Relaxed structures: Ba2MgH6

In Ba2MgH6, every Mg atom was replaced by Ca or Cd. Each began in the structure of Ba2MgH6, and the atoms and the lattice relaxed within its symmetry.

Ba2MgH6 (Fm-3m), relaxed in PBEsol+D3(BJ) (Quantum ESPRESSO):
{"group": "Fm-3m", "cell": {"a": 7.843}, "sites": [["Ba", "8c", 0.25, 0.25, 0.25], ["H", "24e", 0, 0, 0.2439], ["Mg", "4a", 0, 0, 0]]}

Ba2MgH6 (Fm-3m), relaxed in vdW-DF3-opt2 (Quantum ESPRESSO):
{"group": "Fm-3m", "cell": {"a": 8.035}, "sites": [["Ba", "8c", 0.25, 0.25, 0.25], ["H", "24e", 0, 0, 0.2398], ["Mg", "4a", 0, 0, 0]]}

Ba2MgH6 (Fm-3m), relaxed in r2SCAN+D3(BJ) (our DFT code):
{"group": "Fm-3m", "cell": {"a": 8.031}, "sites": [["Ba", "8c", 0.25, 0.25, 0.25], ["H", "24e", 0, 0, 0.2384], ["Mg", "4a", 0, 0, 0]]}

Ba2MgH6 (Fm-3m), relaxed in optB88-vdW (SIESTA):
{"group": "Fm-3m", "cell": {"a": 8.102}, "sites": [["Ba", "8c", 0.25, 0.25, 0.25], ["H", "24e", 0, 0, 0.2387], ["Mg", "4a", 0, 0, 0]]}

Ba2CaH6 (Fm-3m), unstable to distortion according to a learned potential, relaxed in PBEsol (our DFT code):
{"group": "Fm-3m", "cell": {"a": 8.332}, "sites": [["Ba", "8c", 0.25, 0.25, 0.25], ["Ca", "4a", 0, 0, 0], ["H", "24e", 0, 0, 0.2583]]}

Ba2CaH6 (Fm-3m), unstable to distortion according to a learned potential, relaxed in vdW-DF3-opt2 (Quantum ESPRESSO):
{"group": "Fm-3m", "cell": {"a": 8.422}, "sites": [["Ba", "8c", 0.25, 0.25, 0.25], ["Ca", "4a", 0, 0, 0], ["H", "24e", 0, 0, 0.2559]]}

Ba2CaH6 (Fm-3m), unstable to distortion according to a learned potential, relaxed in r2SCAN+D3(BJ) (our DFT code):
{"group": "Fm-3m", "cell": {"a": 8.436}, "sites": [["Ba", "8c", 0.25, 0.25, 0.25], ["Ca", "4a", 0, 0, 0], ["H", "24e", 0, 0, 0.2549]]}

Ba2CaH6 (Fm-3m), unstable to distortion according to a learned potential, relaxed in HSE06 (VASP):
{"group": "Fm-3m", "cell": {"a": 8.497}, "sites": [["Ba", "8c", 0.25, 0.25, 0.25], ["Ca", "4a", 0, 0, 0], ["H", "24e", 0, 0, 0.2544]]}

Ba2CaH6 (Fm-3m), unstable to distortion according to a learned potential, relaxed in optB88-vdW (SIESTA):
{"group": "Fm-3m", "cell": {"a": 8.482}, "sites": [["Ba", "8c", 0.25, 0.25, 0.25], ["Ca", "4a", 0, 0, 0], ["H", "24e", 0, 0, 0.2543]]}

Ba2CdH6 (Fm-3m), relaxed in PBEsol (our DFT code):
{"group": "Fm-3m", "cell": {"a": 8.023}, "sites": [["Ba", "8c", 0.25, 0.25, 0.25], ["Cd", "4a", 0, 0, 0], ["H", "24e", 0, 0, 0.247]]}

Ba2CdH6 (Fm-3m), relaxed in PBEsol+D3(BJ) (Quantum ESPRESSO):
{"group": "Fm-3m", "cell": {"a": 7.922}, "sites": [["Ba", "8c", 0.25, 0.25, 0.25], ["Cd", "4a", 0, 0, 0], ["H", "24e", 0, 0, 0.2498]]}

Ba2CdH6 (Fm-3m), relaxed in vdW-DF3-opt2 (Quantum ESPRESSO):
{"group": "Fm-3m", "cell": {"a": 8.117}, "sites": [["Ba", "8c", 0.25, 0.25, 0.25], ["Cd", "4a", 0, 0, 0], ["H", "24e", 0, 0, 0.2471]]}

Ba2CdH6 (Fm-3m), relaxed in r2SCAN+D3(BJ) (our DFT code):
{"group": "Fm-3m", "cell": {"a": 8.115}, "sites": [["Ba", "8c", 0.25, 0.25, 0.25], ["Cd", "4a", 0, 0, 0], ["H", "24e", 0, 0, 0.2448]]}

Ba2CdH6 (Fm-3m), relaxed in HSE06 (VASP):
{"group": "Fm-3m", "cell": {"a": 8.164}, "sites": [["Ba", "8c", 0.25, 0.25, 0.25], ["Cd", "4a", 0, 0, 0], ["H", "24e", 0, 0, 0.2453]]}

Ba2CdH6 (Fm-3m), relaxed in optB88-vdW (SIESTA):
{"group": "Fm-3m", "cell": {"a": 8.173}, "sites": [["Ba", "8c", 0.25, 0.25, 0.25], ["Cd", "4a", 0, 0, 0], ["H", "24e", 0, 0, 0.2459]]}

Ba2CdH6 (Fm-3m), held on the lattice of Ba2MgH6, relaxed in r2SCAN (our DFT code):
{"group": "Fm-3m", "cell": {"a": 8.089}, "sites": [["Ba", "8c", 0.25, 0.25, 0.25], ["Cd", "4a", 0, 0, 0], ["H", "24e", 0, 0, 0.2453]]}

Ba2CdH6 (Fm-3m), held on the lattice of Ba2MgH6, relaxed in PBEsol (our DFT code):
{"group": "Fm-3m", "cell": {"a": 7.951}, "sites": [["Ba", "8c", 0.25, 0.25, 0.25], ["Cd", "4a", 0, 0, 0], ["H", "24e", 0, 0, 0.2486]]}

Ba2CdH6 (Fm-3m), held on the lattice of Ba2MgH6, relaxed in vdW-DF3-opt2 (Quantum ESPRESSO):
{"group": "Fm-3m", "cell": {"a": 8.035}, "sites": [["Ba", "8c", 0.25, 0.25, 0.25], ["Cd", "4a", 0, 0, 0], ["H", "24e", 0, 0, 0.2488]]}

Ba2CdH6 (Fm-3m), held on the lattice of Ba2MgH6, relaxed in r2SCAN+D3(BJ) (our DFT code):
{"group": "Fm-3m", "cell": {"a": 8.031}, "sites": [["Ba", "8c", 0.25, 0.25, 0.25], ["Cd", "4a", 0, 0, 0], ["H", "24e", 0, 0, 0.2465]]}

Ba2CdH6 (Fm-3m), held on the lattice of Ba2MgH6, relaxed in HSE06 (VASP):
{"group": "Fm-3m", "cell": {"a": 8.063}, "sites": [["Ba", "8c", 0.25, 0.25, 0.25], ["Cd", "4a", 0, 0, 0], ["H", "24e", 0, 0, 0.2473]]}

Ba2CdH6 (Fm-3m), held on the lattice of Ba2MgH6, relaxed in optB88-vdW (SIESTA):
{"group": "Fm-3m", "cell": {"a": 8.102}, "sites": [["Ba", "8c", 0.25, 0.25, 0.25], ["Cd", "4a", 0, 0, 0], ["H", "24e", 0, 0, 0.2473]]}
